NiSO3F (P21/c)

The starting structure is that of GaTeO3F (P21/c), with Ga replaced by Ni, and Te replaced by S.

Method
VASP relaxed the atoms and the lattice in PBE+U, with PBE PAW potentials (O, F, S, Ni_pv), a 520 eV cutoff, Gaussian smearing of 0.05 eV, U = 6.2 eV on Ni d and 5×4×2 k-points along the computed cell's own vectors. r2SCAN was run once at that geometry, with no U, from the same starting spins. The spins are collinear and spin–orbit coupling is left out, so no moment has an orbital part. An atom's moment is the part within a sphere round it, so the atoms' moments needn't add up to the cell's. In a test, such moments on V to Ni lay typically 0.2 to 0.4 μB from measured ordered moments. In a test, a search of spin orders like the one below ended with antiparallel spins for three in four known antiferromagnets, and with parallel ones for seven in eight ferromagnets.

Computing times, on virtual CPUs of a shared server
Method | k-points | Work | Runs | Total CPU time
PBE+U (VASP) | 5×4×2 | 1 cell of 24 atoms, relaxed | 24 | 36 h
r2SCAN (VASP) | 5×4×2 | 1 cell of 24 atoms, fixed geometry | 1 | 2 h
A total includes any relaxation, mostly from another method's geometry, and further runs for band edges, spin states, other properties or references, whose cells and meshes can differ.

The PBE+U formation energy is against the pure elements, each relaxed by the same method but with no U on Ni. It includes the fitted corrections of Wang et al. (2021) that the Materials Project uses: −0.687 eV for each O, −0.462 eV for each F and −2.541 eV for each Ni. In a test on known compounds, such values lay typically 0.05 eV per atom from measured enthalpies, and over 0.18 in one case of ten. It doesn't show whether the crystal is stable against other compounds.

Results
Property | Method and value
Net spin moment of the 24-atom cell | PBE+U gives 0.00 μB, r2SCAN gives 0.00 μB
Formation energy | PBE+U gives −1.618 eV/atom
Volume | PBE+U gives 12.87 Å³ per atom

In PBE+U the state given has antiparallel spins that cancel, and a gap at the computed k-points. Its spins started with sizes of 3 μB on Ni. The crystal was first relaxed from a start with parallel spins, and two other patterns of signs were then tried at that geometry. The lower lay 219 meV per atom of Ni below the first state, so it was relaxed in its turn and is the one given. The first had parallel spins, with a net moment of 8.40 μB for this cell. An order that wasn't tried may lie lower. The relaxation kept the symmetry of the atoms and their starting spins. Any distortions of under 0.02 Å were then averaged out.

Structure
The crystal is monoclinic (P21/c). Its 24-atom cell in POSCAR format:
NiSO3F
1.0
4.8543 0 -0.1759
0 5.452 0
-3.6261 0 11.7983
O F S Ni
12 4 4 4
Direct
0.8699 0.0515 0.0802
0.5035 0.103 0.8381
0.066 0.8895 0.7159
0.5035 0.397 0.3381
0.4965 0.897 0.1619
0.4965 0.603 0.6619
0.934 0.3895 0.7841
0.1301 0.9485 0.9198
0.8699 0.4485 0.5802
0.934 0.1105 0.2841
0.066 0.6105 0.2159
0.1301 0.5515 0.4198
0.7379 0.5828 0.9684
0.2621 0.0828 0.5316
0.7379 0.9172 0.4684
0.2621 0.4172 0.0316
0.7144 0.0908 0.1673
0.2856 0.5908 0.3327
0.7144 0.4092 0.6673
0.2856 0.9092 0.8327
0.8914 0.2347 0.4372
0.1086 0.7347 0.0628
0.8914 0.2653 0.9372
0.1086 0.7653 0.5628

Spin moments in μB, in the same order of atoms:
PBE+U: 0.09 0.14 0.17 −0.14 0.14 −0.14 −0.17 0.09 −0.09 0.17 −0.17 −0.09 −0.03 0.03 0.03 −0.03 0.22 −0.22 −0.22 0.22 1.80 −1.80 −1.80 1.80
r2SCAN: 0.08 0.14 0.18 −0.14 0.14 −0.14 −0.18 0.08 −0.08 0.18 −0.18 −0.08 −0.08 0.08 0.08 −0.08 0.22 −0.22 −0.22 0.22 1.70 −1.70 −1.70 1.70